Fe2Au3C (P4332)

The starting structure is that of Li2Pt3B (P4332), with Li replaced by Fe, B replaced by C, and Pt replaced by Au.

VASP relaxed the atoms and the lattice in PBE, with PBE PAW potentials (C, Fe_pv, Au), a 520 eV cutoff, Gaussian smearing of 0.1 eV and 4×4×4 k-points along the computed cell's own vectors. The spins are collinear and spin–orbit coupling is left out, so no moment has an orbital part. An atom's moment is the part within a sphere round it, so the atoms' moments needn't add up to the cell's. In a test, such moments on V to Ni lay typically 0.2 to 0.4 μB from measured ordered moments. In a test, a search of spin orders like the one below ended with antiparallel spins for three in four known antiferromagnets, and with parallel ones for seven in eight ferromagnets.

Computing times, on virtual CPUs of a shared Intel Xeon server
Method | k-points | Work | Runs | Total CPU time
PBE (VASP) | 4×4×4 | 1 cell of 24 atoms, relaxed | 4 | 3 h
A total includes any relaxation, mostly from another method's geometry, and further runs for band edges, spin states, other properties or references, whose cells and meshes can differ.

The PBE formation energy is against the pure elements, each relaxed by the same method, and has no fitted corrections. In a test on known compounds, such values lay typically 0.05 eV per atom from measured enthalpies, and over 0.18 in one case of ten.

Net spin moment of the 24-atom cell: PBE gives 22.65 μB
Formation energy: PBE gives 0.819 eV/atom
Volume: PBE gives 14.41 Å³ per atom

In PBE the state given has parallel spins, and no gap or one of under 0.1 eV. Its spins started with sizes of 3 μB on Fe. The crystal was first relaxed from a start with parallel spins, and two other patterns of signs were then tried at that geometry. The first state is the one given. The nearest other had antiparallel spins that don't cancel, with a net moment of 17.34 μB for this cell, and lay 97 meV per atom of Fe above it. An order that wasn't tried may lie lower. The relaxation kept the symmetry of the atoms and their starting spins. Any distortions of under 0.02 Å were then averaged out.

As the formation energy is positive, the crystal is unstable against its elements in this method.

The crystal is cubic (P4332). Its 24-atom cell in POSCAR format:
Fe2Au3C
1.0
7.0195 0 0
0 7.0195 0
0 0 7.0195
C Fe Au
4 8 12
Direct
0.875 0.375 0.125
0.375 0.125 0.875
0.625 0.625 0.625
0.125 0.875 0.375
0.3203 0.3203 0.3203
0.0703 0.4297 0.5703
0.5703 0.0703 0.4297
0.4297 0.5703 0.0703
0.1797 0.6797 0.8203
0.9297 0.9297 0.9297
0.8203 0.1797 0.6797
0.6797 0.8203 0.1797
0.205 0.045 0.625
0.455 0.375 0.705
0.045 0.625 0.205
0.955 0.125 0.295
0.295 0.955 0.125
0.705 0.455 0.375
0.545 0.875 0.795
0.625 0.205 0.045
0.375 0.705 0.455
0.875 0.795 0.545
0.125 0.295 0.955
0.795 0.545 0.875

Spin moments in μB, in the same order of atoms:
PBE: 0.04 0.04 0.04 0.04 2.81 2.81 2.81 2.81 2.81 2.81 2.81 2.81 0.00 0.00 0.00 0.00 0.00 0.00 0.00 0.00 0.00 0.00 0.00 0.00